Monoclinic WCrAl8 from first principles

This crystal was built from WCrB8 (C2/m; itself made from CrB4 by substitution) by replacing B by Al.

PBE: plane-wave DFT (GPAW), gave the structure
PET-OMat-S: machine-learned potential, relaxed for itself

Computing times, on virtual CPUs of a shared server
Method | k-points | One run
PBE (GPAW) | 9×9×3 | 2.5 min on 8 CPUs
PET-OMat-S | n/a | under 1 s on 1 CPU
One run is the wall time to compute the 10-atom cell from scratch, at fixed geometry with those k-points, plus any analysis of its bands, orbitals and charges, which differs between methods.

An atom moved by 1.6 Å as the cell relaxed, so its bonds may not be those that it was built with. The density of states is a broadened average over interpolated bands, and can be 20% or more from the value at the Fermi level itself. The spins were started parallel, and another order may lie lower.

data_WCrAl8
_symmetry_space_group_name_H-M 'C2/m'
_symmetry_Int_Tables_number 12
_cell_length_a 9.252
_cell_length_b 3.588
_cell_length_c 9.111
_cell_angle_alpha 90
_cell_angle_beta 92.2
_cell_angle_gamma 90
loop_
_atom_site_label
_atom_site_fract_x
_atom_site_fract_y
_atom_site_fract_z
Al1 0.095 0 0.3047
Al2 0.7049 0 0.0977
Al3 0.1984 0 0.5937
Al4 0.4096 0 0.2047
Cr1 0 0.5 0.5
W1 0 0 0

Formation energy (eV/atom): PBE gives −0.086, PET-OMat-S gives −0.112
Spin moment per atom (μB): PBE gives 0.10
Volume per atom (Å³): PBE gives 15.11, PET-OMat-S gives 15.05
Bulk modulus (GPa): PET-OMat-S gives 112
Density of states at E_F (states/eV per atom): PBE gives 0.42

It has no band gap in PBE.

At 0 K, PET-OMat-S finds no imaginary vibration in a supercell of 40 atoms.